Trigonal PtCu3Al3 from first principles

The starting structure is that of Cu (Fm-3m), with 3/7 of the Cu replaced by Al and 1/7 of the Cu replaced by Pt in one ordered arrangement.

Method
The geometry is from r2SCAN (VASP, 500 eV cutoff) under symmetry constraints. Values from the machine-learned potential PET-MAD-S 1.6 follow a separate relaxation.

Computing times, on virtual CPUs of a shared Intel Xeon server
Method | k-points | One run
r2SCAN (VASP) | 16×16×16 | 3.7 min on 16 CPUs
OFR2 (VASP) | 16×16×16 | 3.1 min on 8 CPUs
PET-MAD-S 1.6 | n/a | under 1 s on 1 CPU
One run is the wall time to compute the 7-atom cell from scratch, at fixed geometry with those k-points, plus any analysis of its bands, orbitals and charges, which differs between methods.

The density of states is a broadened average over interpolated bands, and can be 20% or more from the value at the Fermi level itself.

Properties
Method | Formation energy (eV/atom) | Volume per atom (Å³) | Bulk modulus (GPa) | Density of states at E_F (states/eV per atom)
r2SCAN | −0.179 | 13.78 | n/a | 0.34
PET-MAD-S 1.6 | −0.171 | 13.84 | 122 | n/a

It has no band gap in r2SCAN.

Stability
At 0 K, PET-MAD-S 1.6 finds no imaginary vibration in a supercell of 28 atoms.

Structure
data_PtCu3Al3
_symmetry_space_group_name_H-M 'R3m'
_symmetry_Int_Tables_number 160
_cell_length_a 2.785
_cell_length_b 2.785
_cell_length_c 43.091
_cell_angle_alpha 90
_cell_angle_beta 90
_cell_angle_gamma 120
loop_
_atom_site_label
_atom_site_fract_x
_atom_site_fract_y
_atom_site_fract_z
Al1 0 0 0.998
Al2 0 0 0.7171
Al3 0 0 0.1441
Cu1 0 0 0.4302
Cu2 0 0 0.8568
Cu3 0 0 0.5684
Pt1 0 0 0.2853